Relaxed structures: MoIr5

In MoIr5, a fraction x of the Mo atoms was replaced by V. Every composition used one cell of 12 atoms with 2 of these sites, and the atoms and the lattice relaxed.

MoIr5 (Amm2), relaxed in r2SCAN (VASP):
{"group": "Amm2", "cell": {"a": 4.388, "b": 8.27, "c": 4.774}, "sites": [["Ir", "2b", 0.5, 0, 0.3374], ["Ir", "4d", 0, 0.1667, 0.5001], ["Ir", "4e", 0.5, 0.1688, 0.8312], ["Mo", "2a", 0, 0, 0]]}

MoIr5 (Amm2), relaxed in PBEsol (VASP):
{"group": "Amm2", "cell": {"a": 4.366, "b": 8.228, "c": 4.75}, "sites": [["Ir", "2b", 0.5, 0, 0.337], ["Ir", "4d", 0, 0.1667, 0.5001], ["Ir", "4e", 0.5, 0.1686, 0.8314], ["Mo", "2a", 0, 0, 0]]}

VMoIr10 (Imm2), relaxed in PBEsol (VASP):
{"group": "Imm2", "cell": {"a": 8.194, "b": 8.683, "c": 4.732}, "sites": [["Ir", "4c", 0.1657, 0, 0.5012], ["Ir", "4c", 0.1679, 0.5, 0.4989], ["Ir", "4d", 0, 0.2487, 0.6651], ["Ir", "8e", 0.1674, 0.2486, 0.1675], ["Mo", "2b", 0, 0.5, 0.0002], ["V", "2a", 0, 0, 0.9995]]}

VIr5 (Amm2), relaxed in r2SCAN (VASP):
{"group": "Amm2", "cell": {"a": 4.339, "b": 8.201, "c": 4.736}, "sites": [["Ir", "2b", 0.5, 0, 0.3333], ["Ir", "4d", 0, 0.1667, 0.5], ["Ir", "4e", 0.5, 0.1667, 0.8333], ["V", "2a", 0, 0, 0]]}

VIr5 (Amm2), relaxed in PBEsol (VASP):
{"group": "Amm2", "cell": {"a": 4.316, "b": 8.16, "c": 4.712}, "sites": [["Ir", "2b", 0.5, 0, 0.3329], ["Ir", "4d", 0, 0.1667, 0.5], ["Ir", "4e", 0.5, 0.1665, 0.8335], ["V", "2a", 0, 0, 0]]}
